Relaxed structures: Mg2Cd3S4Se

The amount of Mn in Mg2Cd3S4Se was varied, by putting it in place of one Cd atom (site 3 of 3) in cells of 40 and 20 atoms. In each cell the atoms and the lattice relaxed.

Mg2Cd3S4Se (R3m), relaxed in HSE06:
{"group": "R3m", "cell": {"a": 4.135, "c": 50.708}, "sites": [["Cd", "3a", 0, 0, 0.1992], ["Cd", "3a", 0, 0, 0.4028], ["Cd", "3a", 0, 0, 0.6], ["Mg", "3a", 0, 0, 0.8004], ["Mg", "3a", 0, 0, 0.9978], ["S", "3a", 0, 0, 0.2494], ["S", "3a", 0, 0, 0.4529], ["S", "3a", 0, 0, 0.6503], ["S", "3a", 0, 0, 0.8487], ["Se", "3a", 0, 0, 0.0486]]}

Mg2Cd3S4Se (R3m), relaxed in PBEsol:
{"group": "R3m", "cell": {"a": 4.109, "c": 50.25}, "sites": [["Cd", "3a", 0, 0, 0.1993], ["Cd", "3a", 0, 0, 0.4029], ["Cd", "3a", 0, 0, 0.5997], ["Mg", "3a", 0, 0, 0.8004], ["Mg", "3a", 0, 0, 0.9976], ["S", "3a", 0, 0, 0.2494], ["S", "3a", 0, 0, 0.4529], ["S", "3a", 0, 0, 0.6501], ["S", "3a", 0, 0, 0.8491], ["Se", "3a", 0, 0, 0.0487]]}

Mg2Cd3S4Se (R3m), relaxed in r2SCAN:
{"group": "R3m", "cell": {"a": 4.13, "c": 50.678}, "sites": [["Cd", "3a", 0, 0, 0.4], ["Cd", "3a", 0, 0, 0.5972], ["Cd", "3a", 0, 0, 0.8008], ["Mg", "3a", 0, 0, 0.0022], ["Mg", "3a", 0, 0, 0.1996], ["S", "3a", 0, 0, 0.1513], ["S", "3a", 0, 0, 0.3497], ["S", "3a", 0, 0, 0.547], ["S", "3a", 0, 0, 0.7506], ["Se", "3a", 0, 0, 0.9515]]}

Mn substituting for Cd (site 3 of 3) in Mg2Cd3S4Se (R3m), 8.33% Mn, spin-polarized, relaxed in HSE06:
{"group": "R3m", "cell": {"a": 8.254, "c": 50.595}, "sites": [["Cd", "3a", 0, 0, 0.0978], ["Cd", "3a", 0, 0, 0.301], ["Cd", "9b", 0.1671, 0.3341, 0.4305], ["Cd", "9b", 0.1671, 0.3341, 0.2335], ["Cd", "9b", 0.1673, 0.3347, 0.6336], ["Mg", "3a", 0, 0, 0.5021], ["Mg", "3a", 0, 0, 0.699], ["Mg", "9b", 0.0006, 0.5003, 0.6996], ["Mg", "9b", 0.0017, 0.5009, 0.5027], ["Mn", "3a", 0, 0, 0.9002], ["S", "3a", 0, 0, 0.0475], ["S", "3a", 0, 0, 0.2507], ["S", "3a", 0, 0, 0.6505], ["S", "3a", 0, 0, 0.8516], ["S", "9b", 0.0007, 0.5003, 0.6513], ["S", "9b", 0.1669, 0.3337, 0.1831], ["S", "9b", 0.167, 0.334, 0.3803], ["S", "9b", 0.1714, 0.3428, 0.5832], ["Se", "3a", 0, 0, 0.4512], ["Se", "9b", 0.0011, 0.5006, 0.4518]]}

Mn substituting for Cd (site 3 of 3) in Mg2Cd3S4Se (R3m), 8.33% Mn, spin-polarized, relaxed in PBEsol:
{"group": "R3m", "cell": {"a": 8.194, "c": 50.077}, "sites": [["Cd", "3a", 0, 0, 0.699], ["Cd", "3a", 0, 0, 0.9019], ["Cd", "9b", 0.0013, 0.5007, 0.903], ["Cd", "9b", 0.0014, 0.5007, 0.0995], ["Cd", "9b", 0.0021, 0.5011, 0.7002], ["Mg", "3a", 0, 0, 0.3013], ["Mg", "3a", 0, 0, 0.4978], ["Mg", "9b", 0.1672, 0.3344, 0.6337], ["Mg", "9b", 0.1679, 0.3358, 0.8301], ["Mn", "3a", 0, 0, 0.0995], ["S", "3a", 0, 0, 0.1472], ["S", "3a", 0, 0, 0.3504], ["S", "3a", 0, 0, 0.7493], ["S", "3a", 0, 0, 0.9523], ["S", "9b", 0.0007, 0.5004, 0.1499], ["S", "9b", 0.0011, 0.5005, 0.9532], ["S", "9b", 0.0144, 0.5072, 0.7506], ["S", "9b", 0.1672, 0.3344, 0.6825], ["Se", "3a", 0, 0, 0.5491], ["Se", "9b", 0.1676, 0.3351, 0.8814]]}

Mn substituting for Cd (site 3 of 3) in Mg2Cd3S4Se (R3m), 8.33% Mn, spin-polarized, relaxed in r2SCAN:
{"group": "R3m", "cell": {"a": 8.241, "c": 50.539}, "sites": [["Cd", "3a", 0, 0, 0.699], ["Cd", "3a", 0, 0, 0.9021], ["Cd", "9b", 0.001, 0.5005, 0.9029], ["Cd", "9b", 0.0011, 0.5005, 0.0998], ["Cd", "9b", 0.0017, 0.5009, 0.7], ["Mg", "3a", 0, 0, 0.3011], ["Mg", "3a", 0, 0, 0.4979], ["Mg", "9b", 0.1671, 0.3341, 0.6337], ["Mg", "9b", 0.1676, 0.3353, 0.8304], ["Mn", "3a", 0, 0, 0.0998], ["S", "3a", 0, 0, 0.1481], ["S", "3a", 0, 0, 0.3497], ["S", "3a", 0, 0, 0.7493], ["S", "3a", 0, 0, 0.9525], ["S", "9b", 0.0005, 0.5003, 0.1502], ["S", "9b", 0.0008, 0.5004, 0.9532], ["S", "9b", 0.0118, 0.5059, 0.7503], ["S", "9b", 0.1671, 0.3342, 0.6821], ["Se", "3a", 0, 0, 0.5488], ["Se", "9b", 0.1674, 0.3347, 0.8814]]}

Mn substituting for Cd (site 3 of 3) in Mg2Cd3S4Se (R3m), 16.7% Mn, spin-polarized, relaxed in HSE06:
20
Lattice="-2.061 3.5698 0 2.061 3.5698 0 -2.061 1.1899 -33.642" pbc="T T T"
Mg 0 4.76 -33.433
S -2.061 3.57 -32.7
Mn -2.061 3.57 -30.255
S -2.061 5.95 -29.527
Cd -2.061 5.95 -26.976
S 0 4.76 -26.092
Mg 0 4.76 -23.643
S -2.061 3.57 -22.919
Cd -2.061 3.57 -20.378
Se -2.061 5.95 -19.31
Mg 0 2.38 -16.735
S 0 4.76 -16.009
Cd 0 4.76 -13.457
S -2.061 3.57 -12.573
Cd -2.061 3.57 -10.028
S 0 2.38 -9.147
Mg 0 2.38 -6.698
S 0 4.76 -5.974
Cd 0 4.76 -3.433
Se -2.061 3.57 -2.365

Mn substituting for Cd (site 3 of 3) in Mg2Cd3S4Se (R3m), 16.7% Mn, spin-polarized, relaxed in PBEsol:
20
Lattice="-2.0462 3.5441 0 2.0462 3.5441 0 -2.0462 1.1814 -33.256" pbc="T T T"
Mg 0 4.725 -32.991
S -2.046 3.544 -32.263
Mn -2.046 3.544 -29.885
S -2.046 5.907 -29.247
Cd -2.046 5.907 -26.72
S 0 4.725 -25.852
Mg 0 4.725 -23.406
S -2.046 3.544 -22.686
Cd -2.046 3.544 -20.173
Se -2.046 5.907 -19.112
Mg 0 2.363 -16.543
S 0 4.725 -15.818
Cd 0 4.725 -13.292
S -2.046 3.544 -12.425
Cd -2.046 3.544 -9.906
S 0 2.363 -9.043
Mg 0 2.363 -6.598
S 0 4.725 -5.876
Cd 0 4.725 -3.364
Se -2.046 3.544 -2.303

Mn substituting for Cd (site 3 of 3) in Mg2Cd3S4Se (R3m), 16.7% Mn, spin-polarized, relaxed in r2SCAN:
20
Lattice="-2.0574 3.5636 0 2.0574 3.5636 0 -2.0574 1.1879 -33.5967" pbc="T T T"
Mg 0 4.751 -33.368
S -2.057 3.564 -32.635
Mn -2.057 3.564 -30.21
S -2.057 5.939 -29.51
Cd -2.057 5.939 -26.961
S 0 4.751 -26.072
Mg 0 4.751 -23.624
S -2.057 3.564 -22.902
Cd -2.057 3.564 -20.363
Se -2.057 5.939 -19.287
Mg 0 2.376 -16.715
S 0 4.751 -15.99
Cd 0 4.751 -13.441
S -2.057 3.564 -12.553
Cd -2.057 3.564 -10.012
S 0 2.376 -9.126
Mg 0 2.376 -6.679
S 0 4.751 -5.956
Cd 0 4.751 -3.418
Se -2.057 3.564 -2.341
